Relaxed structures: KH

In KH, every K atom was replaced by Li or Rb. Each began in the structure of KH, and the atoms and the lattice relaxed within its symmetry.

KH (Fm-3m), relaxed in PBE (Quantum ESPRESSO):
{"group": "Fm-3m", "cell": {"a": 5.664}, "sites": [["H", "4b", 0, 0, 0.5], ["K", "4a", 0, 0, 0]]}

KH (Fm-3m), relaxed in MS2 (GPAW):
{"group": "Fm-3m", "cell": {"a": 5.629}, "sites": [["H", "4b", 0, 0, 0.5], ["K", "4a", 0, 0, 0]]}

LiH (Fm-3m), relaxed in PBEsol (VASP):
{"group": "Fm-3m", "cell": {"a": 3.973}, "sites": [["H", "4b", 0, 0, 0.5], ["Li", "4a", 0, 0, 0]]}

RbH (Fm-3m), relaxed in PBE (Quantum ESPRESSO):
{"group": "Fm-3m", "cell": {"a": 6.049}, "sites": [["H", "4b", 0, 0, 0.5], ["Rb", "4a", 0, 0, 0]]}

RbH (Fm-3m), relaxed in MS2 (GPAW):
{"group": "Fm-3m", "cell": {"a": 6.011}, "sites": [["H", "4b", 0, 0, 0.5], ["Rb", "4a", 0, 0, 0]]}

RbH (Fm-3m), held on the lattice of KH, relaxed in PBEsol (VASP):
{"group": "Fm-3m", "cell": {"a": 5.604}, "sites": [["H", "4b", 0, 0, 0.5], ["Rb", "4a", 0, 0, 0]]}

RbH (Fm-3m), held on the lattice of KH, relaxed in PBE (Quantum ESPRESSO):
{"group": "Fm-3m", "cell": {"a": 5.665}, "sites": [["H", "4b", 0, 0, 0.5], ["Rb", "4a", 0, 0, 0]]}
